Relaxed structures: Ge2Sb2Te5

In Ge2Sb2Te5, every Te atom was replaced by S or Se. Each began in the structure of Ge2Sb2Te5, and the atoms and the lattice relaxed within its symmetry.

Ge2Sb2Te5 (Cm), relaxed in LDA (VASP):
{"group": "Cm", "cell": {"a": 13.271, "b": 5.977, "c": 9.377, "beta": 134.76}, "sites": [["Ge", "2a", 0.089, 0, 0.3681], ["Ge", "2a", 0.4859, 0, 0.9835], ["Sb", "2a", 0.1897, 0.5, 0.8027], ["Sb", "2a", 0.3166, 0, 0.2112], ["Te", "2a", 0.001, 0, 0.0016], ["Te", "2a", 0.111, 0.5, 0.405], ["Te", "2a", 0.2026, 0, 0.7994], ["Te", "2a", 0.3082, 0.5, 0.2202], ["Te", "2a", 0.3959, 0, 0.6083]]}

Ge2Sb2S5 (Cm), unstable to distortion according to a learned potential, relaxed in r2SCAN (VASP):
{"group": "Cm", "cell": {"a": 12.656, "b": 5.482, "c": 8.946, "beta": 133.77}, "sites": [["Ge", "2a", 0.0347, 0.5, 0.0569], ["Ge", "2a", 0.2773, 0, 0.1979], ["S", "2a", 0.0263, 0, 0.0162], ["S", "2a", 0.0979, 0.5, 0.3769], ["S", "2a", 0.1747, 0, 0.7542], ["S", "2a", 0.2932, 0.5, 0.2175], ["S", "2a", 0.3702, 0, 0.559], ["Sb", "2a", 0.108, 0, 0.4183], ["Sb", "2a", 0.4177, 0.5, 0.6032]]}

Ge2Sb2S5 (Cm), unstable to distortion according to a learned potential, relaxed in PBEsol (Quantum ESPRESSO):
{"group": "Cm", "cell": {"a": 12.204, "b": 5.41, "c": 8.604, "beta": 134.35}, "sites": [["Ge", "2a", 0.0887, 0, 0.3709], ["Ge", "2a", 0.4842, 0, 0.985], ["S", "2a", 0.006, 0, 0.0187], ["S", "2a", 0.0903, 0.5, 0.3856], ["S", "2a", 0.2172, 0, 0.8146], ["S", "2a", 0.3093, 0.5, 0.2005], ["S", "2a", 0.4092, 0, 0.6131], ["Sb", "2a", 0.1852, 0.5, 0.789], ["Sb", "2a", 0.3098, 0, 0.2226]]}

Ge2Sb2Se5 (Cm), relaxed in PBEsol (Quantum ESPRESSO):
{"group": "Cm", "cell": {"a": 12.612, "b": 5.642, "c": 8.909, "beta": 134.42}, "sites": [["Ge", "2a", 0.0897, 0, 0.3691], ["Ge", "2a", 0.4851, 0, 0.9834], ["Sb", "2a", 0.1854, 0.5, 0.7927], ["Sb", "2a", 0.3128, 0, 0.218], ["Se", "2a", 0.0042, 0, 0.0107], ["Se", "2a", 0.1002, 0.5, 0.3952], ["Se", "2a", 0.2108, 0, 0.8097], ["Se", "2a", 0.3087, 0.5, 0.2088], ["Se", "2a", 0.403, 0, 0.6124]]}
